Relaxed structures: Pd3In

In Pd3In, one Pd atom in 24 (site 1 of 2) was replaced by Ni, Pt or Au. All runs used one cell of 32 atoms, in which the atoms and the lattice relaxed.

Ni substituting for Pd (site 1 of 2) in Pd3In (I4/mmm), 1 in 24, relaxed in r2SCAN:
{"group": "I4/mmm", "cell": {"a": 8.238, "c": 14.957}, "sites": [["In", "4d", 0, 0.5, 0.25], ["In", "4e", 0, 0, 0.2506], ["In", "8h", 0.2493, 0.2493, 0.5], ["Ni", "2a", 0, 0, 0], ["Pd", "2b", 0, 0, 0.5], ["Pd", "4c", 0, 0.5, 0], ["Pd", "8f", 0.25, 0.25, 0.25], ["Pd", "16n", 0, 0.2444, 0.1218], ["Pd", "16n", 0, 0.2513, 0.3747]]}

Ni substituting for Pd (site 1 of 2) in Pd3In (I4/mmm), 1 in 24, relaxed in PBEsol:
{"group": "I4/mmm", "cell": {"a": 8.163, "c": 14.916}, "sites": [["In", "4d", 0, 0.5, 0.25], ["In", "4e", 0, 0, 0.2506], ["In", "8h", 0.2495, 0.2495, 0.5], ["Ni", "2a", 0, 0, 0], ["Pd", "2b", 0, 0, 0.5], ["Pd", "4c", 0, 0.5, 0], ["Pd", "8f", 0.25, 0.25, 0.25], ["Pd", "16n", 0, 0.2449, 0.1222], ["Pd", "16n", 0, 0.2512, 0.3748]]}

Ni substituting for Pd (site 1 of 2) in Pd3In (I4/mmm), 1 in 24, relaxed in r2SCAN+rVV10:
{"group": "I4/mmm", "cell": {"a": 8.196, "c": 14.901}, "sites": [["In", "4d", 0, 0.5, 0.25], ["In", "4e", 0, 0, 0.2506], ["In", "8h", 0.2494, 0.2494, 0.5], ["Ni", "2a", 0, 0, 0], ["Pd", "2b", 0, 0, 0.5], ["Pd", "4c", 0, 0.5, 0], ["Pd", "8f", 0.25, 0.25, 0.25], ["Pd", "16n", 0, 0.2446, 0.1219], ["Pd", "16n", 0, 0.2512, 0.3747]]}

Ni substituting for Pd (site 1 of 2) in Pd3In (I4/mmm), 1 in 24, relaxed in HSE06:
{"group": "I4/mmm", "cell": {"a": 8.304, "c": 14.758}, "sites": [["In", "4d", 0, 0.5, 0.25], ["In", "4e", 0, 0, 0.2505], ["In", "8h", 0.2492, 0.2492, 0.5], ["Ni", "2a", 0, 0, 0], ["Pd", "2b", 0, 0, 0.5], ["Pd", "4c", 0, 0.5, 0], ["Pd", "8f", 0.25, 0.25, 0.25], ["Pd", "16n", 0, 0.2445, 0.1218], ["Pd", "16n", 0, 0.2511, 0.3747]]}

Pt substituting for Pd (site 1 of 2) in Pd3In (I4/mmm), 1 in 24, relaxed in r2SCAN:
{"group": "I4/mmm", "cell": {"a": 8.236, "c": 15.095}, "sites": [["In", "4d", 0, 0.5, 0.25], ["In", "4e", 0, 0, 0.2509], ["In", "8h", 0.2497, 0.2497, 0.5], ["Pd", "2b", 0, 0, 0.5], ["Pd", "4c", 0, 0.5, 0], ["Pd", "8f", 0.25, 0.25, 0.25], ["Pd", "16n", 0, 0.249, 0.1252], ["Pd", "16n", 0, 0.2504, 0.375], ["Pt", "2a", 0, 0, 0]]}

Pt substituting for Pd (site 1 of 2) in Pd3In (I4/mmm), 1 in 24, relaxed in PBEsol:
{"group": "I4/mmm", "cell": {"a": 8.171, "c": 15.015}, "sites": [["In", "4d", 0, 0.5, 0.25], ["In", "4e", 0, 0, 0.2508], ["In", "8h", 0.2493, 0.2493, 0.5], ["Pd", "2b", 0, 0, 0.5], ["Pd", "4c", 0, 0.5, 0], ["Pd", "8f", 0.25, 0.25, 0.25], ["Pd", "16n", 0, 0.2491, 0.125], ["Pd", "16n", 0, 0.2504, 0.3749], ["Pt", "2a", 0, 0, 0]]}

Pt substituting for Pd (site 1 of 2) in Pd3In (I4/mmm), 1 in 24, relaxed in r2SCAN+rVV10:
{"group": "I4/mmm", "cell": {"a": 8.194, "c": 15.036}, "sites": [["In", "4d", 0, 0.5, 0.25], ["In", "4e", 0, 0, 0.2509], ["In", "8h", 0.2496, 0.2496, 0.5], ["Pd", "2b", 0, 0, 0.5], ["Pd", "4c", 0, 0.5, 0], ["Pd", "8f", 0.25, 0.25, 0.25], ["Pd", "16n", 0, 0.2492, 0.1252], ["Pd", "16n", 0, 0.2503, 0.375], ["Pt", "2a", 0, 0, 0]]}

Pt substituting for Pd (site 1 of 2) in Pd3In (I4/mmm), 1 in 24, relaxed in HSE06:
{"group": "I4/mmm", "cell": {"a": 8.3, "c": 14.898}, "sites": [["In", "4d", 0, 0.5, 0.25], ["In", "4e", 0, 0, 0.2508], ["In", "8h", 0.2499, 0.2499, 0.5], ["Pd", "2b", 0, 0, 0.5], ["Pd", "4c", 0, 0.5, 0], ["Pd", "8f", 0.25, 0.25, 0.25], ["Pd", "16n", 0, 0.249, 0.1251], ["Pd", "16n", 0, 0.2502, 0.3751], ["Pt", "2a", 0, 0, 0]]}

Au substituting for Pd (site 1 of 2) in Pd3In (I4/mmm), 1 in 24, relaxed in r2SCAN:
{"group": "I4/mmm", "cell": {"a": 8.277, "c": 15.015}, "sites": [["Au", "2a", 0, 0, 0], ["In", "4d", 0, 0.5, 0.25], ["In", "4e", 0, 0, 0.25], ["In", "8h", 0.2457, 0.2457, 0.5], ["Pd", "2b", 0, 0, 0.5], ["Pd", "4c", 0, 0.5, 0], ["Pd", "8f", 0.25, 0.25, 0.25], ["Pd", "16n", 0, 0.2501, 0.3743], ["Pd", "16n", 0, 0.2507, 0.1246]]}

Au substituting for Pd (site 1 of 2) in Pd3In (I4/mmm), 1 in 24, relaxed in PBEsol:
{"group": "I4/mmm", "cell": {"a": 8.209, "c": 14.939}, "sites": [["Au", "2a", 0, 0, 0], ["In", "4d", 0, 0.5, 0.25], ["In", "4e", 0, 0, 0.2498], ["In", "8h", 0.246, 0.246, 0.5], ["Pd", "2b", 0, 0, 0.5], ["Pd", "4c", 0, 0.5, 0], ["Pd", "8f", 0.25, 0.25, 0.25], ["Pd", "16n", 0, 0.25, 0.3743], ["Pd", "16n", 0, 0.2509, 0.1246]]}

Au substituting for Pd (site 1 of 2) in Pd3In (I4/mmm), 1 in 24, relaxed in r2SCAN+rVV10:
{"group": "I4/mmm", "cell": {"a": 8.235, "c": 14.954}, "sites": [["Au", "2a", 0, 0, 0], ["In", "4d", 0, 0.5, 0.25], ["In", "4e", 0, 0, 0.2499], ["In", "8h", 0.2458, 0.2458, 0.5], ["Pd", "2b", 0, 0, 0.5], ["Pd", "4c", 0, 0.5, 0], ["Pd", "8f", 0.25, 0.25, 0.25], ["Pd", "16n", 0, 0.2501, 0.3743], ["Pd", "16n", 0, 0.2508, 0.1246]]}

Au substituting for Pd (site 1 of 2) in Pd3In (I4/mmm), 1 in 24, relaxed in HSE06:
{"group": "I4/mmm", "cell": {"a": 8.35, "c": 14.797}, "sites": [["Au", "2a", 0, 0, 0], ["In", "4d", 0, 0.5, 0.25], ["In", "4e", 0, 0, 0.2501], ["In", "8h", 0.2454, 0.2454, 0.5], ["Pd", "2b", 0, 0, 0.5], ["Pd", "4c", 0, 0.5, 0], ["Pd", "8f", 0.25, 0.25, 0.25], ["Pd", "16n", 0, 0.2503, 0.1244], ["Pd", "16n", 0, 0.2503, 0.3742]]}
